Relaxed structures: BiI

The crystal structure of BiI was changed from C2/m (form 1) to zinc blende, wurtzite or C2/m (form 2). The composition was held, and the atoms and the lattice relaxed within each structure's symmetry.

BiI (F-43m), unstable to distortion according to a learned potential, relaxed in PBE+D3(BJ):
{"group": "F-43m", "cell": {"a": 7.435}, "sites": [["Bi", "4a", 0, 0, 0], ["I", "4d", 0.25, 0.25, 0.75]]}

BiI (C2/m), started as C2/m (form 2), relaxed in PBE+D3(BJ):
{"group": "C2/m", "cell": {"a": 14.366, "b": 4.38, "c": 19.909, "beta": 92.66}, "sites": [["Bi", "4i", 0.0021, 0, 0.8965], ["Bi", "4i", 0.0508, 0, 0.2548], ["Bi", "4i", 0.1955, 0.5, 0.2421], ["Bi", "4i", 0.2451, 0.5, 0.3938], ["I", "4i", 0.107, 0, 0.4408], ["I", "4i", 0.1089, 0.5, 0.6353], ["I", "4i", 0.1368, 0.5, 0.0573], ["I", "4i", 0.1416, 0.5, 0.8518]]}
